Relaxed structures: HfNbS4

In HfNbS4, one Hf atom in 4 was replaced by Sc or Ta. All runs used one cell of 24 atoms, in which the atoms and the lattice relaxed.

Sc substituting for Hf in HfNbS4 (P-3m1), 1 in 4, relaxed in r2SCAN+D3(BJ) (VASP):
{"group": "P-3m1", "cell": {"a": 6.997, "c": 11.535}, "sites": [["Hf", "3e", 0, 0.5, 0], ["Nb", "1b", 0, 0, 0.5], ["Nb", "3f", 0, 0.5, 0.5], ["S", "2d", "1/3", "2/3", 0.1298], ["S", "2d", "1/3", "2/3", 0.6271], ["S", "6i", 0.1666, 0.3332, 0.3728], ["S", "6i", 0.1685, 0.3369, 0.871], ["Sc", "1a", 0, 0, 0]]}

Sc substituting for Hf in HfNbS4 (P-3m1), 1 in 4, relaxed in PBE+D3(BJ) (GPAW):
{"group": "P-3m1", "cell": {"a": 6.925, "c": 11.318}, "sites": [["Hf", "3e", 0, 0.5, 0], ["Nb", "1b", 0, 0, 0.5], ["Nb", "3f", 0, 0.5, 0.5], ["S", "2d", "1/3", "2/3", 0.1353], ["S", "2d", "1/3", "2/3", 0.6316], ["S", "6i", 0.1666, 0.3332, 0.3685], ["S", "6i", 0.1674, 0.3349, 0.8661], ["Sc", "1a", 0, 0, 0]]}

Ta substituting for Hf in HfNbS4 (P-3m1), 1 in 4, relaxed in r2SCAN+D3(BJ) (VASP):
{"group": "P-3m1", "cell": {"a": 6.928, "c": 11.718}, "sites": [["Hf", "3e", 0, 0.5, 0], ["Nb", "1b", 0, 0, 0.5], ["Nb", "3f", 0, 0.5, 0.5], ["S", "2d", "1/3", "2/3", 0.1283], ["S", "2d", "1/3", "2/3", 0.6266], ["S", "6i", 0.1629, 0.3258, 0.8726], ["S", "6i", 0.1666, 0.3332, 0.3736], ["Ta", "1a", 0, 0, 0]]}

Ta substituting for Hf in HfNbS4 (P-3m1), 1 in 4, relaxed in PBE+D3(BJ) (GPAW):
{"group": "P-3m1", "cell": {"a": 6.857, "c": 11.451}, "sites": [["Hf", "3e", 0, 0.5, 0], ["Nb", "1b", 0, 0, 0.5], ["Nb", "3f", 0, 0.5, 0.5], ["S", "2d", "1/3", "2/3", 0.1346], ["S", "2d", "1/3", "2/3", 0.6314], ["S", "6i", 0.1627, 0.3254, 0.8666], ["S", "6i", 0.1666, 0.3332, 0.3688], ["Ta", "1a", 0, 0, 0]]}
